Relaxed structures: Ba3TaTi2O9

One point defect at a time was put into Ba3TaTi2O9: O vacancy (site 2 of 4); Ba vacancy (site 1 of 2). The perfect cell has 30 atoms. Its lattice was held, and the atoms relaxed.

A neutral O vacancy (site 2 of 4) in Ba3TaTi2O9 (P4/mmm), 30-atom cell, relaxed in PBE (VASP):
{"group": "I4/mmm", "cell": {"a": 5.737, "c": 24.493}, "sites": [["Ba", "4c", 0, 0.5, 0], ["Ba", "8g", 0, 0.5, 0.1611], ["O", "2b", 0, 0, 0.5], ["O", "4e", 0, 0, 0.168], ["O", "4e", 0, 0, 0.3334], ["O", "8f", 0.25, 0.25, 0.25], ["O", "16m", 0.2473, 0.2473, 0.0824], ["Ta", "4e", 0, 0, 0.2517], ["Ti", "4e", 0, 0, 0.0878], ["Ti", "4e", 0, 0, 0.4195]]}

A neutral Ba vacancy (site 1 of 2) in Ba3TaTi2O9 (P4/mmm), 30-atom cell, relaxed in PBE (VASP):
29
Lattice="-4.0567 4.0567 0 -4.0567 -4.0567 0 4.0567 0 12.2466" pbc="T T T"
Ba -6.033 -2.023 0.013
O -4.081 0.015 0.011
O -0.025 -0.005 0.015
Ti -3.97 0.122 1.898
Ti 0.107 0.107 1.878
O -4.134 -2.114 2.082
O -6.174 -0.06 2.083
O -2.137 0.021 2.084
O -4.057 1.96 2.088
Ba -2.029 -2.001 3.838
Ba -2.031 2.039 3.943
O -4.101 -0.009 4.158
O -0.037 -0.008 4.162
O -0.031 -2.025 6.135
Ta -4.067 0.005 6.136
O -2.06 0.005 6.136
Ta -0.005 0.005 6.136
O 1.999 0.005 6.136
O -0.031 2.035 6.138
O -4.101 0.019 8.114
O -0.037 0.018 8.11
Ba -2.031 -2.029 8.329
Ba -2.029 2.012 8.435
O -0.077 -1.933 10.19
O -2.137 -0.011 10.188
O 1.939 0.07 10.19
O 0 2.107 10.185
Ti -3.97 -0.112 10.375
Ti 0.107 -0.097 10.394
